SnCd2STe2 (P-3m1)

This crystal was built from SnGe2STe2 (P-3m1; itself made from GeTe by substitution) by replacing Ge by Cd.

We optimised the atoms and lattice with plane-wave r2SCAN in VASP, keeping the symmetry. For comparison we relaxed it with PBEsol (VASP) and the machine-learned potential PET-OMat-S.

Computing times, on virtual CPUs of a shared Intel Xeon server
Method | k-points | One run
r2SCAN (VASP) | 10×10×4 | 4.8 min on 1 CPU
PBEsol (VASP) | 10×10×4 | 2.3 min on 1 CPU
rSCAN (VASP) | 10×10×4 | 7.1 min on 1 CPU
mBEEF (VASP) | 10×10×4 | 3.1 min on 2 CPUs
HSE06 (VASP) | 10×10×4 | 30 min on 16 CPUs
PET-OMat-S | n/a | under 1 s on 1 CPU
One run is the wall time to compute the 6-atom cell from scratch, at fixed geometry with those k-points, plus any analysis of its bands, orbitals and charges, which differs between methods. HSE06 (VASP) takes its exact exchange from every second k-point along each axis.

A machine-learned potential finds that this structure, once disturbed, distorts and gains at least 11 meV per atom. The formation energy's elemental references include the S8 molecule. The density of states is a broadened average over interpolated bands, and can be 20% or more from the value at the Fermi level itself.

The crystal is trigonal (P-3m1). Its primitive cell in POSCAR format:
SnCd2STe2
1.0
4.2229 0 0
-2.1115 3.6572 0
0 0 10.355
S Cd Sn Te
1 2 1 2
Direct
0 0 0.5
0.6667 0.3333 0.6398
0.3333 0.6667 0.3602
0 0 0
0.3333 0.6667 0.8135
0.6667 0.3333 0.1865

Formation energy (eV/atom): r2SCAN gives −0.401, PBEsol gives −0.319, PET-OMat-S gives −0.320
Volume per atom (Å³): r2SCAN gives 26.65, PBEsol gives 25.65, PET-OMat-S gives 27.23
Bulk modulus (GPa): PET-OMat-S gives 49
Density of states at E_F (states/eV per atom): r2SCAN gives 0.14, PBEsol gives 0.17

It has no band gap in r2SCAN. It has none in HSE06 either.

At 0 K, PET-OMat-S finds it unstable, with imaginary vibration at the zone centre (down to 53i cm⁻¹).